Relaxed structures: Ti4RuAlN2

In Ti4RuAlN2, one Ru atom in 4 was replaced by Sn, Sb or Ir. All runs used one cell of 32 atoms, in which the atoms and the lattice relaxed.

Ti4RuAlN2 (P-6m2), relaxed in PBEsol:
{"group": "P-6m2", "cell": {"a": 2.937, "c": 13.252}, "sites": [["Al", "1b", 0, 0, 0.5], ["N", "2i", "2/3", "1/3", 0.2439], ["Ru", "1c", "1/3", "2/3", 0], ["Ti", "2g", 0, 0, 0.1536], ["Ti", "2h", "1/3", "2/3", 0.3314]]}

Ti4RuAlN2 (P-6m2), relaxed in HSE03:
{"group": "P-6m2", "cell": {"a": 2.945, "c": 13.252}, "sites": [["Al", "1b", 0, 0, 0.5], ["N", "2i", "2/3", "1/3", 0.2436], ["Ru", "1c", "1/3", "2/3", 0], ["Ti", "2g", 0, 0, 0.1528], ["Ti", "2h", "1/3", "2/3", 0.3318]]}

Ti4RuAlN2 (P-6m2), relaxed in HSE06:
{"group": "P-6m2", "cell": {"a": 2.944, "c": 13.236}, "sites": [["Al", "1b", 0, 0, 0.5], ["N", "2i", "2/3", "1/3", 0.2435], ["Ru", "1c", "1/3", "2/3", 0], ["Ti", "2g", 0, 0, 0.1526], ["Ti", "2h", "1/3", "2/3", 0.332]]}

Sn substituting for Ru in Ti4RuAlN2 (P-6m2), 1 in 4, relaxed in r2SCAN:
{"group": "P-6m2", "cell": {"a": 5.945, "c": 13.449}, "sites": [["Al", "1d", "1/3", "2/3", 0.5], ["Al", "3k", 0.3318, 0.1659, 0.5], ["N", "2i", "2/3", "1/3", 0.2486], ["N", "6n", 0.167, 0.3341, 0.2466], ["Ru", "3j", 0.5034, 0.0067, 0], ["Sn", "1a", 0, 0, 0], ["Ti", "2g", 0, 0, 0.3342], ["Ti", "2h", "1/3", "2/3", 0.1513], ["Ti", "6n", 0.0027, 0.5013, 0.3338], ["Ti", "6n", 0.3417, 0.1708, 0.1612]]}

Sn substituting for Ru in Ti4RuAlN2 (P-6m2), 1 in 4, relaxed in PBEsol:
{"group": "P-6m2", "cell": {"a": 5.908, "c": 13.37}, "sites": [["Al", "1d", "1/3", "2/3", 0.5], ["Al", "3k", 0.3319, 0.166, 0.5], ["N", "2i", "2/3", "1/3", 0.249], ["N", "6n", 0.1671, 0.3342, 0.2465], ["Ru", "3j", 0.5034, 0.0068, 0], ["Sn", "1a", 0, 0, 0], ["Ti", "2g", 0, 0, 0.3333], ["Ti", "2h", "1/3", "2/3", 0.1526], ["Ti", "6n", 0.0023, 0.5011, 0.3332], ["Ti", "6n", 0.3414, 0.1707, 0.1613]]}

Sn substituting for Ru in Ti4RuAlN2 (P-6m2), 1 in 4, relaxed in HSE03:
{"group": "P-6m2", "cell": {"a": 5.924, "c": 13.382}, "sites": [["Al", "1d", "1/3", "2/3", 0.5], ["Al", "3k", 0.3316, 0.1658, 0.5], ["N", "2i", "2/3", "1/3", 0.2485], ["N", "6n", 0.1671, 0.3342, 0.2465], ["Ru", "3j", 0.5031, 0.0062, 0], ["Sn", "1a", 0, 0, 0], ["Ti", "2g", 0, 0, 0.334], ["Ti", "2h", "1/3", "2/3", 0.1499], ["Ti", "6n", 0.0031, 0.5015, 0.3335], ["Ti", "6n", 0.3423, 0.1712, 0.1616]]}

Sn substituting for Ru in Ti4RuAlN2 (P-6m2), 1 in 4, relaxed in HSE06:
{"group": "P-6m2", "cell": {"a": 5.921, "c": 13.37}, "sites": [["Al", "1d", "1/3", "2/3", 0.5], ["Al", "3k", 0.3314, 0.1657, 0.5], ["N", "2i", "2/3", "1/3", 0.2485], ["N", "6n", 0.1671, 0.3342, 0.2466], ["Ru", "3j", 0.5031, 0.0061, 0], ["Sn", "1a", 0, 0, 0], ["Ti", "2g", 0, 0, 0.3341], ["Ti", "2h", "1/3", "2/3", 0.1495], ["Ti", "6n", 0.0032, 0.5016, 0.3336], ["Ti", "6n", 0.3428, 0.1714, 0.1616]]}

Sb substituting for Ru in Ti4RuAlN2 (P-6m2), 1 in 4, relaxed in r2SCAN:
{"group": "P-6", "cell": {"a": 5.937, "c": 13.491}, "sites": [["Al", "1b", 0, 0, 0.5], ["Al", "3k", 0.5003, 0.4987, 0.5], ["N", "2h", "1/3", "2/3", 0.249], ["N", "6l", 0.3334, 0.167, 0.247], ["Ru", "3j", 0.1353, 0.7999, 0], ["Sb", "1e", "2/3", "1/3", 0], ["Ti", "2g", 0, 0, 0.154], ["Ti", "2i", "2/3", "1/3", 0.3352], ["Ti", "6l", 0.0078, 0.5043, 0.1618], ["Ti", "6l", 0.1655, 0.8343, 0.3343]]}

Sb substituting for Ru in Ti4RuAlN2 (P-6m2), 1 in 4, relaxed in PBEsol:
{"group": "P-6", "cell": {"a": 5.899, "c": 13.413}, "sites": [["Al", "1b", 0, 0, 0.5], ["Al", "3k", 0.5004, 0.4988, 0.5], ["N", "2h", "1/3", "2/3", 0.2492], ["N", "6l", 0.3333, 0.1669, 0.247], ["Ru", "3j", 0.1356, 0.8005, 0], ["Sb", "1e", "2/3", "1/3", 0], ["Ti", "2g", 0, 0, 0.155], ["Ti", "2i", "2/3", "1/3", 0.3344], ["Ti", "6l", 0.0076, 0.5039, 0.1619], ["Ti", "6l", 0.1657, 0.8341, 0.3336]]}

Sb substituting for Ru in Ti4RuAlN2 (P-6m2), 1 in 4, relaxed in HSE03:
{"group": "P-6", "cell": {"a": 5.913, "c": 13.429}, "sites": [["Al", "1b", 0, 0, 0.5], ["Al", "3k", 0.5002, 0.4985, 0.5], ["N", "2h", "1/3", "2/3", 0.2489], ["N", "6l", 0.3331, 0.1669, 0.2468], ["Ru", "3j", 0.1373, 0.802, 0], ["Sb", "1e", "2/3", "1/3", 0], ["Ti", "2g", 0, 0, 0.1529], ["Ti", "2i", "2/3", "1/3", 0.3352], ["Ti", "6l", 0.0084, 0.5047, 0.1623], ["Ti", "6l", 0.1654, 0.8344, 0.334]]}

Sb substituting for Ru in Ti4RuAlN2 (P-6m2), 1 in 4, relaxed in HSE06:
{"group": "P-6", "cell": {"a": 5.91, "c": 13.416}, "sites": [["Al", "1b", 0, 0, 0.5], ["Al", "3k", 0.5002, 0.4984, 0.5], ["N", "2h", "1/3", "2/3", 0.2489], ["N", "6l", 0.3331, 0.1669, 0.2468], ["Ru", "3j", 0.1382, 0.8028, 0], ["Sb", "1e", "2/3", "1/3", 0], ["Ti", "2g", 0, 0, 0.1523], ["Ti", "2i", "2/3", "1/3", 0.3354], ["Ti", "6l", 0.0089, 0.5049, 0.1624], ["Ti", "6l", 0.1653, 0.8346, 0.3341]]}

Ir substituting for Ru in Ti4RuAlN2 (P-6m2), 1 in 4, relaxed in r2SCAN:
{"group": "P-6m2", "cell": {"a": 5.91, "c": 13.343}, "sites": [["Al", "1d", "1/3", "2/3", 0.5], ["Al", "3k", 0.3332, 0.1666, 0.5], ["Ir", "1a", 0, 0, 0], ["N", "2i", "2/3", "1/3", 0.2443], ["N", "6n", 0.1666, 0.3332, 0.2441], ["Ru", "3j", 0.0014, 0.5007, 0], ["Ti", "2g", 0, 0, 0.3322], ["Ti", "2h", "1/3", "2/3", 0.1535], ["Ti", "6n", 0.0002, 0.5001, 0.3324], ["Ti", "6n", 0.3345, 0.1673, 0.154]]}

Ir substituting for Ru in Ti4RuAlN2 (P-6m2), 1 in 4, relaxed in PBEsol:
{"group": "P-6m2", "cell": {"a": 5.873, "c": 13.278}, "sites": [["Al", "1d", "1/3", "2/3", 0.5], ["Al", "3k", 0.3333, 0.1666, 0.5], ["Ir", "1a", 0, 0, 0], ["N", "2i", "2/3", "1/3", 0.2445], ["N", "6n", 0.1667, 0.3334, 0.2442], ["Ru", "3j", 0.0013, 0.5006, 0], ["Ti", "2g", 0, 0, 0.3316], ["Ti", "2h", "1/3", "2/3", 0.1541], ["Ti", "6n", 0.0002, 0.5001, 0.3318], ["Ti", "6n", 0.3344, 0.1672, 0.1547]]}

Ir substituting for Ru in Ti4RuAlN2 (P-6m2), 1 in 4, relaxed in HSE03:
{"group": "P-6m2", "cell": {"a": 5.888, "c": 13.283}, "sites": [["Al", "1d", "1/3", "2/3", 0.5], ["Al", "3k", 0.3332, 0.1666, 0.5], ["Ir", "1a", 0, 0, 0], ["N", "2i", "2/3", "1/3", 0.244], ["N", "6n", 0.1666, 0.3331, 0.2439], ["Ru", "3j", 0.0024, 0.5012, 0], ["Ti", "2g", 0, 0, 0.332], ["Ti", "2h", "1/3", "2/3", 0.1536], ["Ti", "6n", 0.0002, 0.5001, 0.3322], ["Ti", "6n", 0.3345, 0.1673, 0.154]]}

Ir substituting for Ru in Ti4RuAlN2 (P-6m2), 1 in 4, relaxed in HSE06:
{"group": "P-6m2", "cell": {"a": 5.884, "c": 13.269}, "sites": [["Al", "1d", "1/3", "2/3", 0.5], ["Al", "3k", 0.3332, 0.1666, 0.5], ["Ir", "1a", 0, 0, 0], ["N", "2i", "2/3", "1/3", 0.244], ["N", "6n", 0.1665, 0.333, 0.2439], ["Ru", "3j", 0.0027, 0.5014, 0], ["Ti", "2g", 0, 0, 0.3321], ["Ti", "2h", "1/3", "2/3", 0.1534], ["Ti", "6n", 0.0002, 0.5001, 0.3324], ["Ti", "6n", 0.3346, 0.1673, 0.154]]}
